PtNi4 (C2/m)

The starting structure is that of Ni (Fm-3m), with 1/5 of the Ni replaced by Pt in one ordered arrangement.

Structure relaxed by PBEsol in the program VASP. Relaxed separately: the machine-learned potential MACE-MPA-0.

Computing times, on virtual CPUs of a shared server
Method | k-points | One run
PBEsol (VASP) | 16×16×16 | 4.3 min on 16 CPUs
MACE-MPA-0 | n/a | under 1 s on 1 CPU
One run is the wall time to compute the 5-atom cell from scratch, at fixed geometry with those k-points, plus any analysis of its bands, orbitals and charges, which differs between methods.

The density of states is a broadened average over interpolated bands, and can be 20% or more from the value at the Fermi level itself. Bulk PtNi4 was computed with parallel spins. At its relaxed geometry under PBEsol, the lower of two antiparallel starts ends about 30 meV per magnetic atom higher, and no other order was tried.

The crystal is monoclinic (C2/m). Its primitive cell in POSCAR format:
PtNi4
1.0
0 -2.5859 0
-4.1718 1.2929 0.0382
-1.0887 1.2929 -5.2981
Ni Pt
4 1
Direct
0.1935 0.0974 0.2895
0.8065 0.9026 0.7105
0.3969 0.7033 0.0906
0.6031 0.2967 0.9094
0 0.5 0.5

At 0 K, MACE-MPA-0 finds no imaginary vibration in a supercell of 80 atoms.

Property | PBEsol | MACE-MPA-0
Formation energy (eV/atom) | −0.024 | −0.028
Spin moment per atom (μB) | 0.58 | n/a
Volume per atom (Å³) | 11.45 | 12.01
Bulk modulus (GPa) | n/a | 216
Density of states at E_F (states/eV per atom) | 1.57 | n/a

It has no band gap in PBEsol, and the states at the Fermi level are mainly Ni d.